Relaxed structures: SiC

Films of SiC with (100) faces were cut to different thicknesses. Each has the bulk's composition, and bare surfaces. The in-plane lattice was held at the bulk's, and all atoms relaxed.

SiC (C2/m), relaxed in r2SCAN+D3(BJ):
{"group": "C2/m", "cell": {"a": 10.106, "b": 3.085, "c": 5.571, "beta": 99.28}, "sites": [["C", "4i", 0.0809, 0, 0.023], ["C", "4i", 0.1498, 0, 0.7836], ["Si", "4i", 0.1106, 0.5, 0.5856], ["Si", "4i", 0.1592, 0.5, 0.1937]]}

The (100) surface of SiC (C2/m), 5.0 Å film, relaxed in r2SCAN:
8
Lattice="3.0955 0 0 0 5.5879 0 0 0 16.167" pbc="T T F"
C 1.548 0.255 6.436
Si 0 1.209 6.554
Si 0 3.455 7.161
C 1.548 4.581 7.257
C 1.548 5.023 8.91
Si 0 0.561 9.006
Si 0 2.807 9.613
C 1.548 3.761 9.731

The (100) surface of SiC (C2/m), 5.0 Å film, relaxed in PBEsol:
8
Lattice="3.0891 0 0 0 5.5866 0 0 0 16.167" pbc="T T F"
C 1.545 0.245 6.441
Si 0 1.211 6.545
Si 0 3.449 7.182
C 1.545 4.587 7.275
C 1.545 5.015 8.892
Si 0 0.567 8.985
Si 0 2.805 9.622
C 1.545 3.77 9.726

The (100) surface of SiC (C2/m), 5.0 Å film, relaxed in r2SCAN+D3(BJ):
8
Lattice="3.0846 0 0 0 5.5714 0 0 0 16.167" pbc="T T F"
C 1.542 0.25 6.433
Si 0 1.205 6.547
Si 0 3.44 7.165
C 1.542 4.564 7.259
C 1.542 5.011 8.908
Si 0 0.565 9.002
Si 0 2.8 9.62
C 1.542 3.755 9.734

The (100) surface of SiC (C2/m), 10.0 Å film, relaxed in r2SCAN:
16
Lattice="3.0955 0 0 0 5.5879 0 0 0 21.1461" pbc="T T F"
Si 0 1.116 6.396
C 1.548 0.235 6.618
Si 0 3.361 6.983
C 1.548 4.445 7.321
C 1.548 4.654 8.941
Si 0 2.319 9.085
Si 0 0.009 9.561
C 1.548 3.255 9.693
C 0 5.564 11.453
Si 1.548 3.222 11.585
Si 1.548 0.911 12.061
C 0 4.164 12.205
C 0 4.374 13.825
Si 1.548 5.458 14.163
C 0 2.996 14.528
Si 1.548 2.114 14.751

The (100) surface of SiC (C2/m), 10.0 Å film, relaxed in PBEsol:
16
Lattice="3.0891 0 0 0 5.5866 0 0 0 21.1461" pbc="T T F"
Si 0 1.13 6.451
C 1.545 0.235 6.652
Si 0 3.375 6.987
C 1.545 4.456 7.348
C 1.545 4.646 8.942
Si 0 2.317 9.091
Si 0 0.009 9.566
C 1.545 3.267 9.689
C 0 5.55 11.457
Si 1.545 3.221 11.581
Si 1.545 0.913 12.055
C 0 4.171 12.204
C 0 4.36 13.799
Si 1.545 5.441 14.159
C 0 2.994 14.494
Si 1.545 2.1 14.695

The (100) surface of SiC (C2/m), 10.0 Å film, relaxed in r2SCAN+D3(BJ):
16
Lattice="3.0846 0 0 0 5.5714 0 0 0 21.1461" pbc="T T F"
Si 0 1.117 6.4
C 1.542 0.236 6.623
Si 0 3.352 6.991
C 1.542 4.432 7.328
C 1.542 4.642 8.944
Si 0 2.311 9.088
Si 0 0.01 9.564
C 1.542 3.245 9.695
C 0 5.547 11.451
Si 1.542 3.211 11.582
Si 1.542 0.91 12.058
C 0 4.15 12.202
C 0 4.36 13.818
Si 1.542 5.441 14.156
C 0 2.985 14.523
Si 1.542 2.104 14.747

The (100) surface of SiC (C2/m), 14.9 Å film, relaxed in r2SCAN:
24
Lattice="3.0955 0 0 0 5.5879 0 0 0 26.1253" pbc="T T F"
Si 0 1.177 6.39
C 1.548 0.295 6.602
Si 0 3.42 6.96
C 1.548 4.506 7.306
C 1.548 4.697 8.922
Si 0 2.338 9.065
Si 0 0.015 9.594
C 1.548 3.302 9.636
Si 1.548 3.164 11.495
C 0 5.471 11.538
Si 1.548 0.904 11.959
C 0 4.008 12.25
C 0 4.025 13.875
Si 1.548 1.541 14.167
C 0 2.562 14.587
Si 1.548 4.868 14.63
Si 0 2.43 16.531
C 1.548 4.731 16.489
Si 0 0.107 17.06
C 1.548 3.336 17.203
C 1.548 3.526 18.82
Si 0 4.613 19.165
C 1.548 2.15 19.523
Si 0 1.268 19.736

The (100) surface of SiC (C2/m), 14.9 Å film, relaxed in PBEsol:
24
Lattice="3.0891 0 0 0 5.5866 0 0 0 26.1253" pbc="T T F"
Si 0 1.175 6.461
C 1.545 0.279 6.652
Si 0 3.418 6.98
C 1.545 4.501 7.347
C 1.545 4.672 8.937
Si 0 2.316 9.09
C 1.545 3.295 9.648
Si 0 5.584 9.615
Si 1.545 3.147 11.507
C 0 5.432 11.555
Si 1.545 0.881 11.956
C 0 4.001 12.266
C 0 4.029 13.86
Si 1.545 1.563 14.169
C 0 2.599 14.57
Si 1.545 4.884 14.618
Si 0 2.447 16.51
C 1.545 4.736 16.477
Si 0 0.129 17.036
C 1.545 3.359 17.189
C 1.545 3.53 18.779
Si 0 4.613 19.146
C 1.545 2.165 19.473
Si 0 1.27 19.664

The (100) surface of SiC (C2/m), 14.9 Å film, relaxed in r2SCAN+D3(BJ):
24
Lattice="3.0846 0 0 0 5.5714 0 0 0 26.1253" pbc="T T F"
Si 0 1.177 6.405
C 1.542 0.295 6.617
Si 0 3.411 6.976
C 1.542 4.493 7.321
C 1.542 4.684 8.934
Si 0 2.328 9.078
Si 0 0.015 9.605
C 1.542 3.292 9.647
Si 1.542 3.152 11.5
C 0 5.451 11.543
Si 1.542 0.899 11.962
C 0 3.994 12.254
C 0 4.015 13.871
Si 1.542 1.539 14.164
C 0 2.558 14.583
Si 1.542 4.857 14.625
Si 0 2.422 16.52
C 1.542 4.717 16.479
Si 0 0.109 17.048
C 1.542 3.325 17.192
C 1.542 3.516 18.804
Si 0 4.598 19.149
C 1.542 2.143 19.508
Si 0 1.261 19.721

The (100) surface of SiC (C2/m), 19.9 Å film, relaxed in r2SCAN:
32
Lattice="3.0955 0 0 0 5.5879 0 0 0 31.1045" pbc="T T F"
Si 0 1.188 6.377
C 1.548 0.306 6.59
Si 0 3.431 6.948
C 1.548 4.517 7.293
C 1.548 4.709 8.91
Si 0 2.351 9.053
Si 0 0.029 9.579
C 1.548 3.314 9.626
Si 1.548 3.183 11.486
C 0 5.491 11.52
Si 1.548 0.918 11.952
C 0 4.034 12.235
C 0 4.036 13.859
Si 1.548 1.532 14.162
C 0 2.581 14.543
Si 1.548 4.854 14.649
Si 0 2.393 16.456
C 1.548 4.666 16.562
Si 0 0.128 16.942
C 1.548 3.211 17.245
C 1.548 3.213 18.869
Si 0 0.741 19.153
C 1.548 1.756 19.584
Si 0 4.064 19.618
Si 1.548 1.63 21.526
C 0 3.933 21.479
Si 1.548 4.896 22.051
C 0 2.538 22.195
C 0 2.73 23.811
Si 1.548 3.816 24.156
C 0 1.353 24.515
Si 1.548 0.471 24.727

The (100) surface of SiC (C2/m), 19.9 Å film, relaxed in PBEsol:
32
Lattice="3.0891 0 0 0 5.5866 0 0 0 31.1045" pbc="T T F"
Si 0 1.175 6.462
C 1.545 0.279 6.653
Si 0 3.418 6.98
C 1.545 4.501 7.347
C 1.545 4.672 8.938
Si 0 2.316 9.089
C 1.545 3.294 9.65
Si 0 5.584 9.614
Si 1.545 3.15 11.51
C 0 5.439 11.551
Si 1.545 0.881 11.966
C 0 4.011 12.262
C 0 4.022 13.856
Si 1.545 1.532 14.183
C 0 2.595 14.542
Si 1.545 4.849 14.65
Si 0 2.396 16.455
C 1.545 4.65 16.562
Si 0 0.127 16.921
C 1.545 3.223 17.248
C 1.545 3.234 18.842
Si 0 0.778 19.139
C 1.545 1.806 19.553
Si 0 4.096 19.594
Si 1.545 1.661 21.49
C 0 3.951 21.455
Si 1.545 4.929 22.015
C 0 2.573 22.167
C 0 2.744 23.757
Si 1.545 3.827 24.125
C 0 1.379 24.451
Si 1.545 0.484 24.643

The (100) surface of SiC (C2/m), 19.9 Å film, relaxed in r2SCAN+D3(BJ):
32
Lattice="3.0846 0 0 0 5.5714 0 0 0 31.1045" pbc="T T F"
Si 0 1.189 6.401
C 1.542 0.307 6.614
Si 0 3.423 6.973
C 1.542 4.506 7.318
C 1.542 4.697 8.93
Si 0 2.343 9.074
Si 0 0.03 9.6
C 1.542 3.305 9.645
Si 1.542 3.17 11.5
C 0 5.472 11.534
Si 1.542 0.913 11.964
C 0 4.02 12.247
C 0 4.026 13.864
Si 1.542 1.529 14.169
C 0 2.576 14.546
Si 1.542 4.842 14.651
Si 0 2.383 16.453
C 1.542 4.65 16.558
Si 0 0.126 16.936
C 1.542 3.2 17.241
C 1.542 3.206 18.857
Si 0 0.742 19.14
C 1.542 1.754 19.571
Si 0 4.055 19.604
Si 1.542 1.624 21.505
C 0 3.921 21.46
Si 1.542 4.883 22.03
C 0 2.528 22.174
C 0 2.72 23.787
Si 1.542 3.802 24.132
C 0 1.347 24.491
Si 1.542 0.465 24.704
